Relaxed structures: Sc3GaO

One point defect at a time was put into Sc3GaO: O vacancy; Sc vacancy; Ga vacancy. The perfect cell has 30 atoms. Its lattice was held, and the atoms relaxed.

A neutral O vacancy in Sc3GaO (P63/mmc), 30-atom cell, relaxed in r2SCAN:
{"group": "R-3", "cell": {"a": 10.61, "c": 15.301}, "sites": [["Ga", "18f", 0, 0.6666, 0.0826], ["O", "3b", 0, 0, 0.5], ["O", "6c", 0, 0, 0.1616], ["O", "6c", 0, 0, 0.3317], ["Sc", "18f", 0.0001, 0.8318, 0.2485], ["Sc", "18f", 0.0002, 0.1708, 0.0831], ["Sc", "18f", 0.0004, 0.1682, 0.4164]]}

A neutral O vacancy in Sc3GaO (P63/mmc), 30-atom cell, relaxed in PBEsol:
{"group": "R-3", "cell": {"a": 10.525, "c": 15.151}, "sites": [["Ga", "18f", 0.0001, 0.6668, 0.4159], ["O", "3b", 0, 0, 0.5], ["O", "6c", 0, 0, 0.161], ["O", "6c", 0, 0, 0.3313], ["Sc", "18f", 0.0001, 0.1676, 0.4163], ["Sc", "18f", 0.0001, 0.1708, 0.0827], ["Sc", "18f", 0.0001, 0.1679, 0.7521]]}

A neutral O vacancy in Sc3GaO (P63/mmc), 30-atom cell, relaxed in r2SCAN+rVV10:
{"group": "R-3", "cell": {"a": 10.58, "c": 15.248}, "sites": [["Ga", "18f", 0, 0.6666, 0.0826], ["O", "3b", 0, 0, 0.5], ["O", "6c", 0, 0, 0.1616], ["O", "6c", 0, 0, 0.3316], ["Sc", "18f", 0, 0.8316, 0.2485], ["Sc", "18f", 0.0002, 0.171, 0.083], ["Sc", "18f", 0.0003, 0.1684, 0.4164]]}

A neutral Sc vacancy in Sc3GaO (P63/mmc), 30-atom cell, relaxed in r2SCAN:
{"group": "C2", "cell": {"a": 11.899, "b": 10.61, "c": 7.971, "beta": 98.8}, "sites": [["Ga", "2a", 0, 0.9214, 0], ["Ga", "2b", 0, 0.748, 0.5], ["Ga", "4c", 0.171, 0.4139, 0.3446], ["Ga", "4c", 0.1736, 0.2469, 0.8278], ["O", "4c", 0.0829, 0.0851, 0.4138], ["O", "4c", 0.0851, 0.5926, 0.9141], ["O", "4c", 0.2484, 0.0816, 0.247], ["Sc", "2b", 0, 0.2495, 0.5], ["Sc", "4c", 0.0813, 0.4918, 0.6745], ["Sc", "4c", 0.082, 0.6591, 0.1636], ["Sc", "4c", 0.0866, 0.0052, 0.6727], ["Sc", "4c", 0.0872, 0.1807, 0.1635], ["Sc", "4c", 0.1619, 0.9155, 0.3265], ["Sc", "4c", 0.1637, 0.7539, 0.8266], ["Sc", "4c", 0.2409, 0.4919, 0.9985], ["Sc", "4c", 0.2462, 0.6649, 0.5007]]}

A neutral Sc vacancy in Sc3GaO (P63/mmc), 30-atom cell, relaxed in PBEsol:
{"group": "C2", "cell": {"a": 11.788, "b": 10.525, "c": 7.901, "beta": 98.7}, "sites": [["Ga", "2a", 0, 0.9212, 0], ["Ga", "2b", 0, 0.748, 0.5], ["Ga", "4c", 0.1711, 0.4142, 0.3447], ["Ga", "4c", 0.1739, 0.2465, 0.8277], ["O", "4c", 0.0829, 0.0848, 0.4136], ["O", "4c", 0.0849, 0.5911, 0.9146], ["O", "4c", 0.2485, 0.0814, 0.247], ["Sc", "2b", 0, 0.2493, 0.5], ["Sc", "4c", 0.0814, 0.4925, 0.6747], ["Sc", "4c", 0.0818, 0.6597, 0.1637], ["Sc", "4c", 0.0864, 0.0048, 0.6717], ["Sc", "4c", 0.0866, 0.1809, 0.1636], ["Sc", "4c", 0.1619, 0.9158, 0.3263], ["Sc", "4c", 0.1642, 0.7536, 0.8269], ["Sc", "4c", 0.241, 0.4929, 0.9986], ["Sc", "4c", 0.2467, 0.665, 0.5012]]}

A neutral Sc vacancy in Sc3GaO (P63/mmc), 30-atom cell, relaxed in r2SCAN+rVV10:
{"group": "C2", "cell": {"a": 11.859, "b": 10.58, "c": 7.946, "beta": 98.76}, "sites": [["Ga", "2a", 0, 0.9213, 0], ["Ga", "2b", 0, 0.748, 0.5], ["Ga", "4c", 0.1709, 0.4141, 0.3445], ["Ga", "4c", 0.1734, 0.2469, 0.828], ["O", "4c", 0.0829, 0.0851, 0.4137], ["O", "4c", 0.085, 0.5923, 0.9142], ["O", "4c", 0.2484, 0.0816, 0.2469], ["Sc", "2b", 0, 0.2497, 0.5], ["Sc", "4c", 0.0811, 0.4917, 0.6746], ["Sc", "4c", 0.0822, 0.6593, 0.164], ["Sc", "4c", 0.0867, 0.005, 0.6728], ["Sc", "4c", 0.0869, 0.1811, 0.163], ["Sc", "4c", 0.1619, 0.9153, 0.3265], ["Sc", "4c", 0.1637, 0.754, 0.8267], ["Sc", "4c", 0.2409, 0.4917, 0.9988], ["Sc", "4c", 0.2462, 0.6651, 0.5007]]}

A neutral Ga vacancy in Sc3GaO (P63/mmc), 30-atom cell, relaxed in r2SCAN:
{"group": "R32", "cell": {"a": 10.61, "c": 15.301}, "sites": [["Ga", "6c", 0, 0, 0.1656], ["Ga", "9d", 0, 0.3343, 0], ["O", "18f", 0.0001, 0.6726, 0.4172], ["Sc", "9d", 0, 0.8353, 0], ["Sc", "9e", 0, 0.5006, 0.5], ["Sc", "18f", 0.002, 0.8352, 0.3291], ["Sc", "18f", 0.0036, 0.4975, 0.832]]}

A neutral Ga vacancy in Sc3GaO (P63/mmc), 30-atom cell, relaxed in PBEsol:
{"group": "R32", "cell": {"a": 10.525, "c": 15.151}, "sites": [["Ga", "6c", 0, 0, 0.1656], ["Ga", "9d", 0, 0.3347, 0], ["O", "18f", 0.0005, 0.6718, 0.5829], ["Sc", "9d", 0, 0.8349, 0], ["Sc", "9e", 0, 0.5006, 0.5], ["Sc", "18f", 0.0011, 0.8342, 0.3295], ["Sc", "18f", 0.0037, 0.4984, 0.8323]]}

A neutral Ga vacancy in Sc3GaO (P63/mmc), 30-atom cell, relaxed in r2SCAN+rVV10:
{"group": "R32", "cell": {"a": 10.58, "c": 15.248}, "sites": [["Ga", "6c", 0, 0, 0.3344], ["Ga", "9e", 0, 0.3342, 0.5], ["O", "18f", 0.0001, 0.6724, 0.9172], ["Sc", "9d", 0, 0.5003, 0], ["Sc", "9e", 0, 0.8354, 0.5], ["Sc", "18f", 0.0019, 0.8354, 0.8292], ["Sc", "18f", 0.0033, 0.4972, 0.332]]}
